Relaxed structures: CrPt9Cu2

In CrPt9Cu2, every Cu atom was replaced by Ag or Au. Each began in the structure of CrPt9Cu2, and the atoms and the lattice relaxed within its symmetry.

CrPt9Cu2 (P4/mmm), spin-polarized, relaxed in r2SCAN (our DFT code) (doubtful):
{"group": "P4/mmm", "cell": {"a": 3.877, "c": 11.62}, "sites": [["Cr", "1a", 0, 0, 0], ["Cu", "2g", 0, 0, 0.3354], ["Pt", "1c", 0.5, 0.5, 0], ["Pt", "2e", 0, 0.5, 0.5], ["Pt", "2h", 0.5, 0.5, 0.3341], ["Pt", "4i", 0, 0.5, 0.1675]]}

CrPt9Ag2 (P4/mmm), spin-polarized, relaxed in r2SCAN (our DFT code) (doubtful):
{"group": "P4/mmm", "cell": {"a": 3.944, "c": 11.843}, "sites": [["Ag", "2g", 0, 0, 0.3311], ["Cr", "1a", 0, 0, 0], ["Pt", "1c", 0.5, 0.5, 0], ["Pt", "2e", 0, 0.5, 0.5], ["Pt", "2h", 0.5, 0.5, 0.3305], ["Pt", "4i", 0, 0.5, 0.1597]]}

CrPt9Au2 (P4/mmm), spin-polarized, relaxed in r2SCAN (our DFT code) (doubtful):
{"group": "P4/mmm", "cell": {"a": 3.95, "c": 11.892}, "sites": [["Au", "2g", 0, 0, 0.3311], ["Cr", "1a", 0, 0, 0], ["Pt", "1c", 0.5, 0.5, 0], ["Pt", "2e", 0, 0.5, 0.5], ["Pt", "2h", 0.5, 0.5, 0.329], ["Pt", "4i", 0, 0.5, 0.1583]]}

CrPt9Au2 (P4/mmm), held on the lattice of CrPt9Cu2, spin-polarized, relaxed in PBEsol (VASP):
{"group": "P4/mmm", "cell": {"a": 3.846, "c": 11.536}, "sites": [["Au", "2g", 0, 0, 0.3299], ["Cr", "1a", 0, 0, 0], ["Pt", "1c", 0.5, 0.5, 0], ["Pt", "2e", 0, 0.5, 0.5], ["Pt", "2h", 0.5, 0.5, 0.3292], ["Pt", "4i", 0, 0.5, 0.1573]]}

CrPt9Au2 (P4/mmm), held on the lattice of CrPt9Cu2, spin-polarized, relaxed in r2SCAN (our DFT code) (doubtful):
{"group": "P4/mmm", "cell": {"a": 3.877, "c": 11.62}, "sites": [["Au", "2g", 0, 0, 0.3307], ["Cr", "1a", 0, 0, 0], ["Pt", "1c", 0.5, 0.5, 0], ["Pt", "2e", 0, 0.5, 0.5], ["Pt", "2h", 0.5, 0.5, 0.3292], ["Pt", "4i", 0, 0.5, 0.1584]]}
